Relaxed structures: Zn2In2S5

In Zn2In2S5, one Zn atom in 8 (site 1 of 2) was replaced by Ga, Ag or Cd. All runs used one cell of 36 atoms, in which the atoms and the lattice relaxed.

Zn2In2S5 (R3m), relaxed in r2SCAN+D3(BJ) (our DFT code):
{"group": "R3m", "cell": {"a": 3.863, "c": 45.42}, "sites": [["In", "3a", 0, 0, 0.4076], ["In", "3a", 0, 0, 0.5856], ["S", "3a", 0, 0, 0.0967], ["S", "3a", 0, 0, 0.2239], ["S", "3a", 0, 0, 0.3528], ["S", "3a", 0, 0, 0.4893], ["S", "3a", 0, 0, 0.9516], ["Zn", "3a", 0, 0, 0.0006], ["Zn", "3a", 0, 0, 0.1697]]}

Zn2In2S5 (R3m), relaxed in rVV10 (our DFT code):
{"group": "R3m", "cell": {"a": 3.928, "c": 46.265}, "sites": [["In", "3a", 0, 0, 0.4142], ["In", "3a", 0, 0, 0.5926], ["S", "3a", 0, 0, 0.0484], ["S", "3a", 0, 0, 0.5108], ["S", "3a", 0, 0, 0.6474], ["S", "3a", 0, 0, 0.7761], ["S", "3a", 0, 0, 0.9031], ["Zn", "3a", 0, 0, 0.8302], ["Zn", "3a", 0, 0, 0.9995]]}

Zn2In2S5 (R3m), relaxed in vdW-DF3-opt1 (Quantum ESPRESSO):
{"group": "R3m", "cell": {"a": 3.861, "c": 45.453}, "sites": [["In", "3a", 0, 0, 0.4144], ["In", "3a", 0, 0, 0.5923], ["S", "3a", 0, 0, 0.0485], ["S", "3a", 0, 0, 0.5113], ["S", "3a", 0, 0, 0.6474], ["S", "3a", 0, 0, 0.7764], ["S", "3a", 0, 0, 0.9023], ["Zn", "3a", 0, 0, 0.8303], ["Zn", "3a", 0, 0, 0.9993]]}

Zn2In2S5 (R3m), relaxed in HSE06+D3(BJ) (our DFT code):
{"group": "R3m", "cell": {"a": 3.847, "c": 44.871}, "sites": [["In", "3a", 0, 0, 0.4085], ["In", "3a", 0, 0, 0.5854], ["S", "3a", 0, 0, 0.097], ["S", "3a", 0, 0, 0.2238], ["S", "3a", 0, 0, 0.3533], ["S", "3a", 0, 0, 0.4882], ["S", "3a", 0, 0, 0.9514], ["Zn", "3a", 0, 0, 0.001], ["Zn", "3a", 0, 0, 0.1692]]}

Ga substituting for Zn (site 1 of 2) in Zn2In2S5 (R3m), 1 in 8, spin-polarized, relaxed in r2SCAN+D3(BJ) (our DFT code):
{"group": "R3m", "cell": {"a": 7.76, "c": 45.619}, "sites": [["Ga", "3a", 0, 0, 0.0013], ["In", "3a", 0, 0, 0.4056], ["In", "3a", 0, 0, 0.5855], ["In", "9b", 0.0081, 0.504, 0.4088], ["In", "9b", 0.1685, 0.337, 0.9185], ["S", "3a", 0, 0, 0.0945], ["S", "3a", 0, 0, 0.2234], ["S", "3a", 0, 0, 0.3512], ["S", "3a", 0, 0, 0.4913], ["S", "3a", 0, 0, 0.9522], ["S", "9b", 0.0001, 0.5001, 0.9513], ["S", "9b", 0.001, 0.5005, 0.4896], ["S", "9b", 0.006, 0.503, 0.3532], ["S", "9b", 0.009, 0.5045, 0.0969], ["S", "9b", 0.1675, 0.3351, 0.5577], ["Zn", "3a", 0, 0, 0.1684], ["Zn", "9b", 0.1671, 0.3341, 0.5031], ["Zn", "9b", 0.168, 0.3359, 0.3335]]}

Ga substituting for Zn (site 1 of 2) in Zn2In2S5 (R3m), 1 in 8, spin-polarized, relaxed in rVV10 (our DFT code):
{"group": "R3m", "cell": {"a": 7.888, "c": 46.486}, "sites": [["Ga", "3a", 0, 0, 0.0008], ["In", "3a", 0, 0, 0.4061], ["In", "3a", 0, 0, 0.5857], ["In", "9b", 0.0026, 0.5013, 0.409], ["In", "9b", 0.1688, 0.3376, 0.9184], ["S", "3a", 0, 0, 0.097], ["S", "3a", 0, 0, 0.2232], ["S", "3a", 0, 0, 0.3516], ["S", "3a", 0, 0, 0.4906], ["S", "3a", 0, 0, 0.9523], ["S", "9b", 0.0006, 0.5003, 0.9512], ["S", "9b", 0.0011, 0.5006, 0.4895], ["S", "9b", 0.0019, 0.501, 0.3527], ["S", "9b", 0.0075, 0.5038, 0.0972], ["S", "9b", 0.1673, 0.3347, 0.5576], ["Zn", "3a", 0, 0, 0.1685], ["Zn", "9b", 0.0005, 0.5003, 0.9999], ["Zn", "9b", 0.167, 0.334, 0.5029]]}

Ag substituting for Zn (site 1 of 2) in Zn2In2S5 (R3m), 1 in 8, spin-polarized, relaxed in r2SCAN+D3(BJ) (our DFT code):
{"group": "R3m", "cell": {"a": 7.717, "c": 46.046}, "sites": [["Ag", "3a", 0, 0, 0.0002], ["In", "3a", 0, 0, 0.4041], ["In", "3a", 0, 0, 0.5869], ["In", "9b", 0.0024, 0.5012, 0.5859], ["In", "9b", 0.0039, 0.502, 0.4064], ["S", "3a", 0, 0, 0.0949], ["S", "3a", 0, 0, 0.2245], ["S", "3a", 0, 0, 0.3508], ["S", "3a", 0, 0, 0.4917], ["S", "3a", 0, 0, 0.9483], ["S", "9b", 0.0046, 0.5023, 0.2236], ["S", "9b", 0.0063, 0.5031, 0.0959], ["S", "9b", 0.0144, 0.5072, 0.3535], ["S", "9b", 0.1668, 0.3335, 0.8236], ["S", "9b", 0.1668, 0.3336, 0.2849], ["Zn", "3a", 0, 0, 0.1718], ["Zn", "9b", 0.1684, 0.3367, 0.5051], ["Zn", "9b", 0.1702, 0.3405, 0.3338]]}

Ag substituting for Zn (site 1 of 2) in Zn2In2S5 (R3m), 1 in 8, spin-polarized, relaxed in rVV10 (our DFT code):
{"group": "R3m", "cell": {"a": 7.849, "c": 46.725}, "sites": [["Ag", "3a", 0, 0, 0.0001], ["In", "3a", 0, 0, 0.4049], ["In", "3a", 0, 0, 0.5871], ["In", "9b", 0.0027, 0.5013, 0.5859], ["In", "9b", 0.004, 0.502, 0.4064], ["S", "3a", 0, 0, 0.0954], ["S", "3a", 0, 0, 0.2243], ["S", "3a", 0, 0, 0.3512], ["S", "3a", 0, 0, 0.4902], ["S", "3a", 0, 0, 0.9482], ["S", "9b", 0, 0.5, 0.49], ["S", "9b", 0.0003, 0.5002, 0.9516], ["S", "9b", 0.0046, 0.5023, 0.0964], ["S", "9b", 0.0052, 0.5026, 0.2235], ["S", "9b", 0.0136, 0.5068, 0.3533], ["Zn", "3a", 0, 0, 0.1715], ["Zn", "9b", 0.167, 0.3339, 0.5049], ["Zn", "9b", 0.17, 0.34, 0.334]]}

Cd substituting for Zn (site 1 of 2) in Zn2In2S5 (R3m), 1 in 8, relaxed in r2SCAN+D3(BJ) (our DFT code):
{"group": "R3m", "cell": {"a": 7.768, "c": 45.489}, "sites": [["Cd", "3a", 0, 0, 0.9984], ["In", "3a", 0, 0, 0.4144], ["In", "3a", 0, 0, 0.595], ["In", "9b", 0.0001, 0.5, 0.4153], ["In", "9b", 0.1694, 0.3388, 0.9233], ["S", "3a", 0, 0, 0.0513], ["S", "3a", 0, 0, 0.5103], ["S", "3a", 0, 0, 0.649], ["S", "3a", 0, 0, 0.7766], ["S", "3a", 0, 0, 0.9038], ["S", "9b", 0.0004, 0.5002, 0.0487], ["S", "9b", 0.1672, 0.3343, 0.8444], ["S", "9b", 0.1678, 0.3356, 0.1099], ["S", "9b", 0.1718, 0.3436, 0.2361], ["S", "9b", 0.1758, 0.3517, 0.9783], ["Zn", "3a", 0, 0, 0.8313], ["Zn", "9b", 0.0047, 0.5024, 0.9996], ["Zn", "9b", 0.1671, 0.3342, 0.1638]]}

Cd substituting for Zn (site 1 of 2) in Zn2In2S5 (R3m), 1 in 8, relaxed in rVV10 (our DFT code):
{"group": "R3m", "cell": {"a": 7.894, "c": 46.395}, "sites": [["Cd", "3a", 0, 0, 0.9988], ["In", "3a", 0, 0, 0.414], ["In", "3a", 0, 0, 0.5942], ["In", "9b", 0.1667, 0.3333, 0.7486], ["In", "9b", 0.1689, 0.3378, 0.9241], ["S", "3a", 0, 0, 0.0514], ["S", "3a", 0, 0, 0.5107], ["S", "3a", 0, 0, 0.6485], ["S", "3a", 0, 0, 0.7765], ["S", "3a", 0, 0, 0.9034], ["S", "9b", 0.1668, 0.3337, 0.382], ["S", "9b", 0.1671, 0.3342, 0.8442], ["S", "9b", 0.1682, 0.3365, 0.1099], ["S", "9b", 0.1703, 0.3406, 0.2359], ["S", "9b", 0.1756, 0.3513, 0.9788], ["Zn", "3a", 0, 0, 0.831], ["Zn", "9b", 0.0028, 0.5014, 0.9998], ["Zn", "9b", 0.1672, 0.3344, 0.1636]]}

Cd substituting for Zn (site 1 of 2) in Zn2In2S5 (R3m), 1 in 8, relaxed in vdW-DF3-opt1 (Quantum ESPRESSO):
{"group": "R3m", "cell": {"a": 7.763, "c": 45.547}, "sites": [["Cd", "3a", 0, 0, 0.0015], ["In", "3a", 0, 0, 0.4056], ["In", "3a", 0, 0, 0.5857], ["In", "9b", 0.0052, 0.5026, 0.4098], ["In", "9b", 0.1668, 0.3335, 0.9179], ["S", "3a", 0, 0, 0.0973], ["S", "3a", 0, 0, 0.223], ["S", "3a", 0, 0, 0.3511], ["S", "3a", 0, 0, 0.4889], ["S", "3a", 0, 0, 0.9485], ["S", "9b", 0.0002, 0.5001, 0.9512], ["S", "9b", 0.0011, 0.5005, 0.4886], ["S", "9b", 0.0028, 0.5014, 0.2231], ["S", "9b", 0.0092, 0.5046, 0.0982], ["S", "9b", 0.0186, 0.5093, 0.3547], ["Zn", "3a", 0, 0, 0.1687], ["Zn", "9b", 0.0009, 0.5004, 0.1696], ["Zn", "9b", 0.1684, 0.3368, 0.3337]]}

Cd substituting for Zn (site 1 of 2) in Zn2In2S5 (R3m), 1 in 8, relaxed in HSE06+D3(BJ) (our DFT code):
{"group": "R3m", "cell": {"a": 7.742, "c": 44.793}, "sites": [["Cd", "3a", 0, 0, 0.0025], ["In", "3a", 0, 0, 0.4041], ["In", "3a", 0, 0, 0.5848], ["In", "9b", 0.0069, 0.5035, 0.4119], ["In", "9b", 0.1668, 0.3335, 0.918], ["S", "3a", 0, 0, 0.0965], ["S", "3a", 0, 0, 0.2231], ["S", "3a", 0, 0, 0.3501], ["S", "3a", 0, 0, 0.4891], ["S", "3a", 0, 0, 0.949], ["S", "9b", 0.0006, 0.5003, 0.2232], ["S", "9b", 0.0015, 0.5008, 0.4874], ["S", "9b", 0.0159, 0.508, 0.0974], ["S", "9b", 0.0176, 0.5088, 0.3561], ["S", "9b", 0.1675, 0.335, 0.2842], ["Zn", "3a", 0, 0, 0.1679], ["Zn", "9b", 0.0005, 0.5003, 0.1689], ["Zn", "9b", 0.1707, 0.3415, 0.3341]]}
